Relaxed structures: Ga5AsSb4

In Ga5AsSb4, every Ga atom was replaced by Al or In. Each began in the structure of Ga5AsSb4, and the atoms and the lattice relaxed within its symmetry.

Ga5AsSb4 (R3m), relaxed in r2SCAN (our DFT code):
{"group": "R3m", "cell": {"a": 4.277, "c": 52.321}, "sites": [["As", "3a", 0, 0, 0.6499], ["Ga", "3a", 0, 0, 0.2015], ["Ga", "3a", 0, 0, 0.3986], ["Ga", "3a", 0, 0, 0.6029], ["Ga", "3a", 0, 0, 0.8001], ["Ga", "3a", 0, 0, 0.9971], ["Sb", "3a", 0, 0, 0.0479], ["Sb", "3a", 0, 0, 0.2521], ["Sb", "3a", 0, 0, 0.4493], ["Sb", "3a", 0, 0, 0.8507]]}

Al5AsSb4 (R3m), relaxed in LDA (CP2K):
{"group": "R3m", "cell": {"a": 4.25, "c": 52.057}, "sites": [["Al", "3a", 0, 0, 0.2015], ["Al", "3a", 0, 0, 0.3985], ["Al", "3a", 0, 0, 0.6031], ["Al", "3a", 0, 0, 0.8], ["Al", "3a", 0, 0, 0.997], ["As", "3a", 0, 0, 0.6502], ["Sb", "3a", 0, 0, 0.0477], ["Sb", "3a", 0, 0, 0.2522], ["Sb", "3a", 0, 0, 0.4492], ["Sb", "3a", 0, 0, 0.8507]]}

In5AsSb4 (R3m), relaxed in r2SCAN (our DFT code):
{"group": "R3m", "cell": {"a": 4.576, "c": 56.018}, "sites": [["As", "3a", 0, 0, 0.3498], ["In", "3a", 0, 0, 0.0029], ["In", "3a", 0, 0, 0.1999], ["In", "3a", 0, 0, 0.3972], ["In", "3a", 0, 0, 0.6014], ["In", "3a", 0, 0, 0.7985], ["Sb", "3a", 0, 0, 0.1494], ["Sb", "3a", 0, 0, 0.5508], ["Sb", "3a", 0, 0, 0.748], ["Sb", "3a", 0, 0, 0.9521]]}

In5AsSb4 (R3m), held on the lattice of Ga5AsSb4, relaxed in r2SCAN (our DFT code):
{"group": "R3m", "cell": {"a": 4.277, "c": 52.322}, "sites": [["As", "3a", 0, 0, 0.6512], ["In", "3a", 0, 0, 0.2017], ["In", "3a", 0, 0, 0.3984], ["In", "3a", 0, 0, 0.6034], ["In", "3a", 0, 0, 0.8], ["In", "3a", 0, 0, 0.9964], ["Sb", "3a", 0, 0, 0.0473], ["Sb", "3a", 0, 0, 0.2522], ["Sb", "3a", 0, 0, 0.4489], ["Sb", "3a", 0, 0, 0.8506]]}

In5AsSb4 (R3m), held on the lattice of Ga5AsSb4, relaxed in LDA (CP2K):
{"group": "R3m", "cell": {"a": 4.228, "c": 51.713}, "sites": [["As", "3a", 0, 0, 0.6513], ["In", "3a", 0, 0, 0.2017], ["In", "3a", 0, 0, 0.3984], ["In", "3a", 0, 0, 0.6034], ["In", "3a", 0, 0, 0.8], ["In", "3a", 0, 0, 0.9963], ["Sb", "3a", 0, 0, 0.0472], ["Sb", "3a", 0, 0, 0.2522], ["Sb", "3a", 0, 0, 0.4489], ["Sb", "3a", 0, 0, 0.8505]]}
